Relaxed structures: Hf5C2N3

The amount of Si in Hf5C2N3 was varied, by putting it in place of one C atom in cells of 30 and 20 atoms. In each cell the atoms and the lattice relaxed.

Si substituting for C in Hf5C2N3 (R-3m), 16.7% Si, relaxed in PBE (VASP):
30
Lattice="0 -5.6857 -0.0009 -4.924 2.8429 0.0018 1.6449 -0.9497 -13.3484" pbc="T T T"
N 0.003 -3.796 -13.276
N -1.635 -0.948 -13.275
N -3.283 1.895 -13.275
Hf 0.003 -0.001 -11.963
Hf -1.639 -2.844 -11.92
Hf -3.28 -0.001 -11.919
C -3.282 -1.898 -10.645
C 0.003 -1.895 -10.646
C -1.637 0.945 -10.646
Hf -0.001 -3.798 -9.355
Hf -1.635 -0.943 -9.355
Hf -3.28 1.894 -9.354
N -1.639 -2.845 -7.976
N -3.28 -0.001 -7.975
N 0.001 -0.001 -7.98
Hf -3.281 -1.898 -6.737
Hf 0.003 -1.895 -6.737
Hf -1.639 0.946 -6.682
N -0.001 -3.793 -5.473
N -1.64 -0.945 -5.472
N -3.277 1.892 -5.47
Hf -1.641 -2.692 -4.082
Hf -3.414 -0.076 -4.081
Hf 0.132 -0.076 -4.081
C -3.282 -1.896 -2.669
C 0.001 -1.896 -2.67
Si -1.641 0.947 -2.693
Hf 0.119 -3.723 -1.276
Hf -1.64 -1.084 -1.275
Hf -3.399 1.962 -1.272
